Relaxed structures: ZrPtGe

In ZrPtGe, a fraction x of the Pt atoms was replaced by Pd. Every composition used one cell of 12 atoms with 4 of these sites, and the atoms and the lattice relaxed.

ZrPtGe (Pnma), relaxed in r2SCAN (VASP):
{"group": "Pnma", "cell": {"a": 6.697, "b": 3.987, "c": 7.698}, "sites": [["Ge", "4c", 0.2455, 0.75, 0.6211], ["Pt", "4c", 0.1444, 0.25, 0.4358], ["Zr", "4c", 0.0271, 0.25, 0.8171]]}

ZrPtGe (Pnma), relaxed in PBEsol (GPAW):
{"group": "Pnma", "cell": {"a": 6.633, "b": 3.961, "c": 7.666}, "sites": [["Ge", "4c", 0.2464, 0.75, 0.6219], ["Pt", "4c", 0.144, 0.25, 0.4372], ["Zr", "4c", 0.0283, 0.25, 0.8171]]}

Zr4PdPt3Ge4 (Pm), relaxed in PBEsol (GPAW):
{"group": "Pm", "cell": {"a": 6.634, "b": 3.955, "c": 7.669, "beta": 90.12}, "sites": [["Ge", "1a", 0.2535, 0, 0.1214], ["Ge", "1a", 0.7532, 0, 0.3754], ["Ge", "1b", 0.2467, 0.5, 0.6229], ["Ge", "1b", 0.7456, 0.5, 0.8796], ["Pd", "1a", 0.6425, 0, 0.0616], ["Pt", "1a", 0.1444, 0, 0.4377], ["Pt", "1b", 0.3569, 0.5, 0.938], ["Pt", "1b", 0.8561, 0.5, 0.563], ["Zr", "1a", 0.0278, 0, 0.8157], ["Zr", "1a", 0.5299, 0, 0.6819], ["Zr", "1b", 0.4705, 0.5, 0.3181], ["Zr", "1b", 0.9728, 0.5, 0.1848]]}

Zr2PdPtGe2 (Pmc21), relaxed in r2SCAN (VASP):
{"group": "Pmc2_1", "cell": {"a": 3.976, "b": 7.714, "c": 6.699}, "sites": [["Ge", "2a", 0, 0.371, 0.7539], ["Ge", "2b", 0.5, 0.1274, 0.2472], ["Pd", "2b", 0.5, 0.1876, 0.857], ["Pt", "2a", 0, 0.3131, 0.1429], ["Zr", "2a", 0, 0.066, 0.5279], ["Zr", "2b", 0.5, 0.4342, 0.4712]]}

Zr4Pd3PtGe4 (Pm), relaxed in r2SCAN (VASP):
{"group": "Pm", "cell": {"a": 6.704, "b": 3.97, "c": 7.724, "beta": 90.21}, "sites": [["Ge", "1a", 0.2474, 0, 0.378], ["Ge", "1a", 0.7476, 0, 0.1236], ["Ge", "1b", 0.2532, 0.5, 0.8769], ["Ge", "1b", 0.7529, 0.5, 0.6207], ["Pd", "1a", 0.3575, 0, 0.0621], ["Pd", "1a", 0.8581, 0, 0.4386], ["Pd", "1b", 0.1409, 0.5, 0.5618], ["Pt", "1b", 0.6434, 0.5, 0.9374], ["Zr", "1a", 0.4719, 0, 0.6863], ["Zr", "1a", 0.9694, 0, 0.8173], ["Zr", "1b", 0.0297, 0.5, 0.183], ["Zr", "1b", 0.5278, 0.5, 0.3144]]}

Zr4Pd3PtGe4 (Pm), relaxed in PBEsol (GPAW):
{"group": "Pm", "cell": {"a": 6.636, "b": 3.942, "c": 7.677, "beta": 90.15}, "sites": [["Ge", "1a", 0.2465, 0, 0.3773], ["Ge", "1a", 0.7472, 0, 0.1248], ["Ge", "1b", 0.2534, 0.5, 0.8762], ["Ge", "1b", 0.7538, 0.5, 0.6208], ["Pd", "1a", 0.3573, 0, 0.0613], ["Pd", "1a", 0.8581, 0, 0.4394], ["Pd", "1b", 0.1415, 0.5, 0.5611], ["Pt", "1b", 0.6434, 0.5, 0.9382], ["Zr", "1a", 0.4715, 0, 0.6852], ["Zr", "1a", 0.969, 0, 0.8179], ["Zr", "1b", 0.0301, 0.5, 0.1827], ["Zr", "1b", 0.5282, 0.5, 0.315]]}

ZrPdGe (Pnma), relaxed in r2SCAN (VASP):
{"group": "Pnma", "cell": {"a": 6.708, "b": 3.963, "c": 7.736}, "sites": [["Ge", "4c", 0.2479, 0.75, 0.6227], ["Pd", "4c", 0.1413, 0.25, 0.4386], ["Zr", "4c", 0.0298, 0.25, 0.8151]]}

ZrPdGe (Pnma), relaxed in PBEsol (GPAW):
{"group": "Pnma", "cell": {"a": 6.638, "b": 3.936, "c": 7.683}, "sites": [["Ge", "4c", 0.2468, 0.75, 0.6232], ["Pd", "4c", 0.1418, 0.25, 0.4392], ["Zr", "4c", 0.0299, 0.25, 0.816]]}
